Relaxed structures: Sr2H2ClBr

In Sr2H2ClBr, one Cl atom in 4 was replaced by S or Se. All runs used one cell of 24 atoms, in which the atoms and the lattice relaxed.

S substituting for Cl in Sr2H2ClBr (P4mm), 1 in 4, spin-polarized, relaxed in PBEsol (GPAW):
{"group": "I4mm", "cell": {"a": 8.242, "c": 14.042}, "sites": [["Br", "8c", 0.248, 0.248, 0.0753], ["Cl", "2a", 0, 0, 0.423], ["Cl", "4b", 0, 0.5, 0.4216], ["H", "8d", 0, 0.2501, 0.7492], ["H", "8d", 0, 0.2523, 0.252], ["S", "2a", 0, 0, 0.9013], ["Sr", "2a", 0, 0, 0.1607], ["Sr", "2a", 0, 0, 0.6538], ["Sr", "4b", 0, 0.5, 0.1543], ["Sr", "8c", 0.2488, 0.2488, 0.8509]]}

Se substituting for Cl in Sr2H2ClBr (P4mm), 1 in 4, spin-polarized, relaxed in PBEsol (GPAW):
{"group": "I4mm", "cell": {"a": 8.287, "c": 14.002}, "sites": [["Br", "8c", 0.2497, 0.2497, 0.0758], ["Cl", "2a", 0, 0, 0.423], ["Cl", "4b", 0, 0.5, 0.4211], ["H", "8d", 0, 0.2503, 0.7501], ["H", "8d", 0, 0.2508, 0.2507], ["Se", "2a", 0, 0, 0.9083], ["Sr", "2a", 0, 0, 0.1578], ["Sr", "2a", 0, 0, 0.6547], ["Sr", "4b", 0, 0.5, 0.154], ["Sr", "8c", 0.248, 0.248, 0.3499]]}
